Relaxed structures: Na2AcBiSe4

One point defect at a time was put into Na2AcBiSe4: Se vacancy (next to 1 Ac, 2 Bi and 3 Na); Na-on-Bi antisite; O interstitial. The perfect cell has 32 atoms. Its lattice was held, and the atoms relaxed.

Na2AcBiSe4 (P2/m), relaxed in r2SCAN+D3(BJ)-ATM:
{"group": "P2/m", "cell": {"a": 7.38, "b": 4.341, "c": 7.489, "beta": 109.86}, "sites": [["Ac", "1g", 0.5, 0, 0.5], ["Bi", "1e", 0.5, 0.5, 0], ["Na", "1a", 0, 0, 0], ["Na", "1f", 0, 0.5, 0.5], ["Se", "2m", 0.2559, 0, 0.7632], ["Se", "2n", 0.2512, 0.5, 0.239]]}

A neutral Se vacancy (next to 1 Ac, 2 Bi and 3 Na) in Na2AcBiSe4 (P2/m), 32-atom cell, relaxed in r2SCAN:
31
Lattice="0 -8.7244 0 4.9246 4.3622 7.073 -9.9776 0 7.1031" pbc="T T T"
Na -0.002 -0.015 0.019
Se -2.358 -0.286 1.876
Na -1.338 -6.355 3.366
Na -1.27 -2.416 3.548
Ac 2.475 -4.373 3.561
Ac 2.462 -0.021 3.552
Se -3.799 -6.557 5.375
Se 0.016 -4.384 5.392
Se -3.846 -2.167 5.384
Se 3.675 -2.174 5.369
Se -7.431 -0.001 5.418
Se 3.666 2.16 5.376
Se -7.453 -4.345 5.455
Bi 1.125 -1.884 6.757
Bi -6.24 -6.586 7.103
Na -9.969 -4.363 7.113
Na -2.499 -4.327 7.064
Bi -6.251 -2.234 7.077
Na -2.631 -0.021 7.164
Bi 1.338 2.28 7.248
Se 2.357 -0.005 8.686
Se -1.241 2.18 8.748
Se -8.716 -6.573 8.843
Se -5.045 -4.382 8.75
Se -8.683 -2.193 8.833
Se -1.317 -2.127 8.784
Se -5.094 0.032 8.832
Ac -0.057 -4.336 10.542
Na -3.766 -2.202 10.587
Ac -0.101 -0.003 10.602
Na -3.792 2.198 10.654

A neutral Se vacancy (next to 1 Ac, 2 Bi and 3 Na) in Na2AcBiSe4 (P2/m), 32-atom cell, relaxed in PBEsol:
31
Lattice="0 -8.6496 0 4.876 4.3248 7.0093 -9.8869 0 7.0444" pbc="T T T"
Na 0.003 -4.328 0.013
Na -0.011 -0.008 0.014
Se -2.357 -0.247 1.828
Na -1.324 -6.338 3.369
Ac 2.452 -4.331 3.533
Na -1.265 -2.354 3.524
Se -3.772 -6.501 5.328
Se 3.63 -2.153 5.319
Se -3.808 -2.144 5.333
Se 3.625 2.139 5.32
Se -7.384 -4.326 5.407
Se 0.026 -4.346 5.367
Se -7.357 -0.003 5.367
Bi 1.097 -1.873 6.747
Bi -6.192 -6.509 7.037
Na -2.486 -4.296 7.002
Bi -6.195 -2.188 7.031
Na -2.578 -0.014 7.073
Bi 1.287 2.217 7.143
Se 2.334 -0.02 8.627
Se -5.001 -4.342 8.68
Se -1.274 -2.109 8.686
Se -1.239 2.152 8.677
Se -8.627 -6.51 8.768
Se -8.608 -2.169 8.76
Se -5.045 0.008 8.752
Ac -0.047 -4.306 10.442
Na -3.738 -2.178 10.51
Ac -0.098 -0.001 10.519
Ac -7.441 -0.017 10.556
Na -3.756 2.179 10.56

A neutral Se vacancy (next to 1 Ac, 2 Bi and 3 Na) in Na2AcBiSe4 (P2/m), 32-atom cell, relaxed in r2SCAN+D3(BJ)-ATM:
31
Lattice="0 -8.682 0 4.8638 4.341 7.0242 -9.8955 0 7.0826" pbc="T T T"
Na 0.009 -4.345 0.012
Na -0.004 -0.011 0.013
Se -2.327 -0.273 1.867
Na -1.334 -6.347 3.363
Ac 2.449 -4.351 3.537
Na -1.268 -2.395 3.542
Ac 2.419 -0.019 3.533
Se 3.642 -2.161 5.339
Se 3.639 2.149 5.344
Se -3.753 -6.527 5.356
Se -0.008 -4.373 5.36
Se -7.407 -4.329 5.431
Se -3.798 -2.153 5.365
Se -7.386 0 5.394
Bi 1.089 -1.87 6.731
Na -2.492 -4.309 7.027
Bi -6.197 -6.551 7.074
Bi -6.204 -2.215 7.057
Na -2.608 -0.015 7.114
Bi 1.304 2.259 7.191
Se 2.335 -0.011 8.641
Se -4.994 -4.358 8.718
Se -1.33 -2.115 8.722
Se -1.264 2.166 8.695
Se -8.663 -6.538 8.8
Se -8.632 -2.183 8.791
Se -5.052 0.025 8.801
Ac -0.075 -4.315 10.479
Na -3.757 -2.184 10.546
Ac -0.117 -0.002 10.547
Na -3.772 2.184 10.599

A neutral Na-on-Bi antisite in Na2AcBiSe4 (P2/m), 32-atom cell, spin-polarized, relaxed in r2SCAN:
{"group": "C2/m", "cell": {"a": 17.237, "b": 8.724, "c": 12.248, "beta": 90.6}, "sites": [["Ac", "8j", 0.1222, 0.2476, 0.7513], ["Bi", "2b", 0, 0.5, 0], ["Bi", "4i", 0.2448, 0.5, 0.5013], ["Na", "2a", 0, 0, 0], ["Na", "2c", 0, 0, 0.5], ["Na", "2d", 0, 0.5, 0.5], ["Na", "4i", 0.2453, 0.5, 0.0012], ["Na", "8j", 0.1244, 0.2456, 0.2487], ["Se", "4i", 0.0009, 0, 0.2603], ["Se", "4i", 0.0044, 0.5, 0.2385], ["Se", "4i", 0.2489, 0, 0.2595], ["Se", "4i", 0.2497, 0.5, 0.2572], ["Se", "8j", 0.1181, 0.2659, 0.0035], ["Se", "8j", 0.131, 0.2634, 0.4966]]}

A neutral Na-on-Bi antisite in Na2AcBiSe4 (P2/m), 32-atom cell, spin-polarized, relaxed in PBEsol:
{"group": "C2/m", "cell": {"a": 17.077, "b": 8.65, "c": 12.14, "beta": 90.65}, "sites": [["Ac", "8j", 0.1229, 0.2486, 0.7523], ["Bi", "2b", 0, 0.5, 0], ["Bi", "4i", 0.249, 0.5, 0.5006], ["Na", "2a", 0, 0, 0], ["Na", "2c", 0, 0, 0.5], ["Na", "2d", 0, 0.5, 0.5], ["Na", "4i", 0.2485, 0.5, 0.9996], ["Na", "8j", 0.1241, 0.2473, 0.2484], ["Se", "4i", 0.0005, 0, 0.2589], ["Se", "4i", 0.0034, 0.5, 0.2412], ["Se", "4i", 0.2482, 0, 0.2594], ["Se", "4i", 0.2494, 0.5, 0.2587], ["Se", "8j", 0.1202, 0.2649, 0.0035], ["Se", "8j", 0.132, 0.2592, 0.497]]}

A neutral Na-on-Bi antisite in Na2AcBiSe4 (P2/m), 32-atom cell, spin-polarized, relaxed in r2SCAN+D3(BJ)-ATM:
{"group": "C2/m", "cell": {"a": 17.088, "b": 8.682, "c": 12.169, "beta": 90.89}, "sites": [["Ac", "8j", 0.1221, 0.2474, 0.7515], ["Bi", "2b", 0, 0.5, 0], ["Bi", "4i", 0.2457, 0.5, 0.5012], ["Na", "2a", 0, 0, 0], ["Na", "2c", 0, 0, 0.5], ["Na", "2d", 0, 0.5, 0.5], ["Na", "4i", 0.2465, 0.5, 0.0004], ["Na", "8j", 0.1246, 0.2455, 0.2489], ["Se", "4i", 0.0019, 0, 0.2596], ["Se", "4i", 0.0054, 0.5, 0.2395], ["Se", "4i", 0.2482, 0, 0.2581], ["Se", "4i", 0.2488, 0.5, 0.2568], ["Se", "8j", 0.1188, 0.2653, 0.0045], ["Se", "8j", 0.1303, 0.2623, 0.4959]]}

A neutral O interstitial in Na2AcBiSe4 (P2/m), 32-atom cell, relaxed in r2SCAN:
33
Lattice="0 -8.7244 0 4.9246 4.3622 7.073 -9.9776 0 7.1031" pbc="T T T"
Na -1.214 -6.642 3.463
Ac -4.92 -4.362 3.513
Na -1.214 -2.082 3.463
Ac 2.249 0 3.522
O -0.149 0 3.936
Se -3.757 -6.56 5.335
Se -7.423 -4.362 5.349
Se 0.027 -4.362 5.347
Se -3.757 -2.164 5.335
Se 3.617 -2.18 5.298
Se 3.617 2.18 5.298
Se -7.456 0 5.37
Se -0.128 0 5.755
Na -2.495 -4.362 7.033
Bi -6.26 -6.54 7.051
Bi 1.292 -2.295 7.086
Bi -6.26 -2.184 7.051
Bi 1.292 2.295 7.086
Na -2.73 0 7.181
Se -8.675 -6.506 8.667
Se -5.021 -4.362 8.701
Se 2.45 -4.362 8.729
Se -8.675 -2.219 8.667
Se -1.205 -2.176 8.747
Se 2.445 0 8.685
Se -1.205 2.176 8.747
Se -5.171 0 8.783
Ac -7.496 -4.362 10.54
Ac -0.067 -4.362 10.606
Na -3.793 -2.151 10.58
Na -3.793 2.151 10.58
Na -5.027 -4.362 14.082
Na -5.052 0 14.061

A neutral O interstitial in Na2AcBiSe4 (P2/m), 32-atom cell, relaxed in PBEsol:
33
Lattice="0 -8.6496 0 4.876 4.3248 7.0093 -9.8869 0 7.0444" pbc="T T T"
Na -1.208 -6.555 3.436
Na -1.208 -2.095 3.436
Ac -4.878 -4.325 3.479
Ac 2.208 0 3.503
O -0.173 0 3.899
Se 3.588 -2.161 5.242
Se 3.588 2.161 5.242
Se -3.729 -6.503 5.287
Se -7.35 -4.325 5.301
Se 0.029 -4.325 5.291
Se -3.729 -2.147 5.287
Se -7.381 0 5.322
Se -0.129 0 5.723
Bi -6.198 -6.485 6.99
Na -2.47 -4.325 6.968
Bi 1.286 -2.281 7.02
Bi -6.198 -2.164 6.99
Bi 1.286 2.281 7.02
Na -2.724 0 7.129
Se -8.598 -6.449 8.6
Se -4.97 -4.325 8.625
Se -8.598 -2.201 8.6
Se 2.414 0 8.603
Se 2.434 -4.325 8.672
Se -1.191 -2.155 8.663
Se -5.146 0 8.724
Se -1.191 2.155 8.663
Ac -7.422 -4.325 10.445
Ac -0.067 -4.325 10.505
Na -3.76 -2.134 10.487
Na -3.76 2.134 10.487
Na -5.006 0 13.936
Na -4.984 -4.325 13.964

A neutral O interstitial in Na2AcBiSe4 (P2/m), 32-atom cell, relaxed in r2SCAN+D3(BJ)-ATM:
33
Lattice="0 -8.682 0 4.8638 4.341 7.0242 -9.8955 0 7.0826" pbc="T T T"
Na -1.212 -6.592 3.448
Na -1.212 -2.09 3.448
Ac -4.879 -4.341 3.504
Ac 2.22 0 3.502
O -0.175 0 3.906
Se -3.712 -6.528 5.32
Se -7.378 -4.341 5.327
Se -0.001 -4.341 5.307
Se -3.712 -2.154 5.32
Se 3.591 -2.169 5.267
Se -7.41 0 5.346
Se 3.591 2.169 5.267
Se -0.153 0 5.723
Bi -6.212 -6.509 7.024
Na -2.482 -4.341 6.999
Bi 1.267 -2.284 7.043
Bi -6.212 -2.173 7.024
Bi 1.267 2.284 7.043
Na -2.719 0 7.152
Se -8.624 -6.475 8.629
Se -8.624 -2.207 8.629
Se 2.423 0 8.639
Se -4.971 -4.341 8.668
Se 2.427 -4.341 8.681
Se -1.227 -2.164 8.694
Se -1.227 2.164 8.694
Se -5.126 0 8.755
Ac -7.442 -4.341 10.494
Ac -0.084 -4.341 10.545
Na -3.775 -2.142 10.526
Na -3.775 2.142 10.526
Na -5.007 -4.341 14.015
Na -5.029 0 13.99
